Relaxed structures: LiAu3

In LiAu3, every Li atom was replaced by Cu or Cd. Each began in the structure of LiAu3, and the atoms and the lattice relaxed within its symmetry.

LiAu3 (Pm-3m), relaxed in LDA (GPAW):
{"group": "Pm-3m", "cell": {"a": 3.97}, "sites": [["Au", "3c", 0, 0.5, 0.5], ["Li", "1a", 0, 0, 0]]}

LiAu3 (Pm-3m), relaxed in LAK (VASP):
{"group": "Pm-3m", "cell": {"a": 4.158}, "sites": [["Au", "3c", 0, 0.5, 0.5], ["Li", "1a", 0, 0, 0]]}

CdAu3 (Pm-3m), relaxed in PBEsol (Quantum ESPRESSO):
{"group": "Pm-3m", "cell": {"a": 4.12}, "sites": [["Au", "3c", 0, 0.5, 0.5], ["Cd", "1a", 0, 0, 0]]}

CdAu3 (Pm-3m), relaxed in LAK (VASP):
{"group": "Pm-3m", "cell": {"a": 4.292}, "sites": [["Au", "3c", 0, 0.5, 0.5], ["Cd", "1a", 0, 0, 0]]}

CuAu3 (Pm-3m), held on the lattice of LiAu3, relaxed in PBEsol (Quantum ESPRESSO):
{"group": "Pm-3m", "cell": {"a": 3.982}, "sites": [["Au", "3c", 0, 0.5, 0.5], ["Cu", "1a", 0, 0, 0]]}

CuAu3 (Pm-3m), held on the lattice of LiAu3, relaxed in LDA (GPAW):
{"group": "Pm-3m", "cell": {"a": 3.97}, "sites": [["Au", "3c", 0, 0.5, 0.5], ["Cu", "1a", 0, 0, 0]]}
